Zr4Cu3 (I4/mmm)

The starting structure is a calculated one from the Alexandria database (agm003258717).

r2SCAN: meta-GGA DFT (our DFT code), gave the structure
PBEsol: plane-wave DFT (our DFT code), relaxed for itself
MACE-MPA-0: machine-learned potential, relaxed for itself

Computing times, on virtual CPUs of a shared AMD EPYC server
Method | k-points | One run
r2SCAN (our DFT code) | 12×12×12 | 2.4 min on 1 CPU
r2SCAN (VASP) | 12×12×12 | not given
PBEsol (our DFT code) | 12×12×12 | 82 s on 1 CPU
MACE-MPA-0 | n/a | under 1 s on 1 CPU
One run is the wall time to compute the 7-atom cell from scratch, at fixed geometry with those k-points, plus any analysis of its bands, orbitals and charges, which differs between methods.

The density of states is a broadened average over interpolated bands, and can be 20% or more from the value at the Fermi level itself.

{"space_group": "I4/mmm (No. 139)", "abc_angstrom": [3.249, 3.249, 24.112], "angles": [90, 90, 90], "sites": [["Cu", "2a", 0, 0, 0], ["Cu", "4e", 0, 0, 0.2746], ["Zr", "4e", 0, 0, 0.1586], ["Zr", "4e", 0, 0, 0.429]]}

Property | r2SCAN | PBEsol | MACE-MPA-0
Formation energy (eV/atom) | −0.127 | −0.131 | −0.139
Volume per atom (Å³) | 18.18 | 17.64 | 18.42
Bulk modulus (GPa) | n/a | 123 | 106
Density of states at E_F (states/eV per atom) | 0.61 | 0.63 | n/a
Shear modulus (GPa) | n/a | 50 | 41
Debye temperature from elasticity (K) | n/a | 330 | 302
Highest phonon at Γ (cm⁻¹) | n/a | 221 | 175

It has no band gap in r2SCAN, and the states at the Fermi level are mainly Zr d.

At 0 K, PBEsol finds no imaginary vibration at the zone centre.